Relaxed structures: CuRh2Se4

Biaxial strain was applied to CuRh2Se4 in the (100) plane. Positive strain is tensile. Indices refer to the conventional cell of the ordered crystal (I41/amd). On the cubic axes of the simpler crystal in which Cu and Rh aren't told apart, (100) is of the type {110}. The atoms and the rest of the lattice relaxed, so that the only stress is the imposed one.

CuRh2Se4 (Fd-3m), relaxed in r2SCAN (VASP):
{"group": "Fd-3m", "origin": 2, "cell": {"a": 10.308}, "sites": [["Cu", "8b", 0.125, 0.125, 0.625], ["Rh", "16c", 0, 0, 0], ["Se", "32e", 0.009, 0.009, 0.241]]}

CuRh2Se4 (Fd-3m), relaxed in PBEsol (GPAW):
{"group": "Fd-3m", "origin": 2, "cell": {"a": 10.246}, "sites": [["Cu", "8a", 0.125, 0.125, 0.125], ["Rh", "16d", 0, 0, 0.5], ["Se", "32e", 0.0092, 0.0092, 0.7408]]}

CuRh2Se4 (Fd-3m), -0.75% biaxial strain in the (100) plane, relaxed in r2SCAN (VASP):
{"group": "Imma", "cell": {"a": 7.232, "b": 7.358, "c": 10.228}, "sites": [["Cu", "4e", 0, 0.25, 0.873], ["Rh", "4b", 0, 0, 0.5], ["Rh", "4c", 0.25, 0.25, 0.25], ["Se", "8h", 0, 0.0186, 0.2578], ["Se", "8i", 0.2309, 0.25, 0.4924]]}

CuRh2Se4 (Fd-3m), -0.75% biaxial strain in the (100) plane, relaxed in PBEsol (GPAW):
{"group": "Imma", "cell": {"a": 7.191, "b": 7.319, "c": 10.169}, "sites": [["Cu", "4e", 0, 0.25, 0.8729], ["Rh", "4b", 0, 0, 0.5], ["Rh", "4c", 0.25, 0.25, 0.25], ["Se", "8h", 0, 0.0189, 0.2579], ["Se", "8i", 0.2304, 0.25, 0.4923]]}

CuRh2Se4 (Fd-3m), -1.5% biaxial strain in the (100) plane, relaxed in r2SCAN (VASP):
{"group": "Imma", "cell": {"a": 7.178, "b": 7.424, "c": 10.151}, "sites": [["Cu", "4e", 0, 0.25, 0.8713], ["Rh", "4b", 0, 0, 0.5], ["Rh", "4c", 0.25, 0.25, 0.25], ["Se", "8h", 0, 0.0191, 0.2567], ["Se", "8i", 0.2298, 0.25, 0.4936]]}

CuRh2Se4 (Fd-3m), -1.5% biaxial strain in the (100) plane, relaxed in PBEsol (GPAW):
{"group": "Imma", "cell": {"a": 7.136, "b": 7.39, "c": 10.092}, "sites": [["Cu", "4e", 0, 0.25, 0.8708], ["Rh", "4b", 0, 0, 0.5], ["Rh", "4c", 0.25, 0.25, 0.25], ["Se", "8h", 0, 0.0195, 0.2568], ["Se", "8i", 0.2292, 0.25, 0.4937]]}

CuRh2Se4 (Fd-3m), -2.25% biaxial strain in the (100) plane, relaxed in r2SCAN (VASP):
{"group": "Imma", "cell": {"a": 7.123, "b": 7.487, "c": 10.073}, "sites": [["Cu", "4e", 0, 0.25, 0.8694], ["Rh", "4b", 0, 0, 0.5], ["Rh", "4c", 0.25, 0.25, 0.25], ["Se", "8h", 0, 0.0196, 0.2555], ["Se", "8i", 0.2288, 0.25, 0.4949]]}

CuRh2Se4 (Fd-3m), -2.25% biaxial strain in the (100) plane, relaxed in PBEsol (GPAW):
{"group": "Imma", "cell": {"a": 7.082, "b": 7.457, "c": 10.015}, "sites": [["Cu", "4e", 0, 0.25, 0.8687], ["Rh", "4b", 0, 0, 0.5], ["Rh", "4c", 0.25, 0.25, 0.25], ["Se", "8h", 0, 0.02, 0.2556], ["Se", "8i", 0.2281, 0.25, 0.4951]]}

CuRh2Se4 (Fd-3m), -2.25% biaxial strain in the (100) plane, other dimensions held, relaxed in r2SCAN (VASP):
{"group": "Imma", "cell": {"a": 7.123, "b": 7.287, "c": 10.073}, "sites": [["Cu", "4e", 0, 0.25, 0.8723], ["Rh", "4b", 0, 0, 0.5], ["Rh", "4c", 0.25, 0.25, 0.25], ["Se", "8h", 0, 0.017, 0.2565], ["Se", "8i", 0.2323, 0.25, 0.4937]]}

CuRh2Se4 (Fd-3m), -2.25% biaxial strain in the (100) plane, other dimensions held, relaxed in PBEsol (GPAW):
{"group": "Imma", "cell": {"a": 7.082, "b": 7.245, "c": 10.015}, "sites": [["Cu", "4e", 0, 0.25, 0.8721], ["Rh", "4b", 0, 0, 0.5], ["Rh", "4c", 0.25, 0.25, 0.25], ["Se", "8h", 0, 0.0173, 0.2566], ["Se", "8i", 0.2319, 0.25, 0.4937]]}
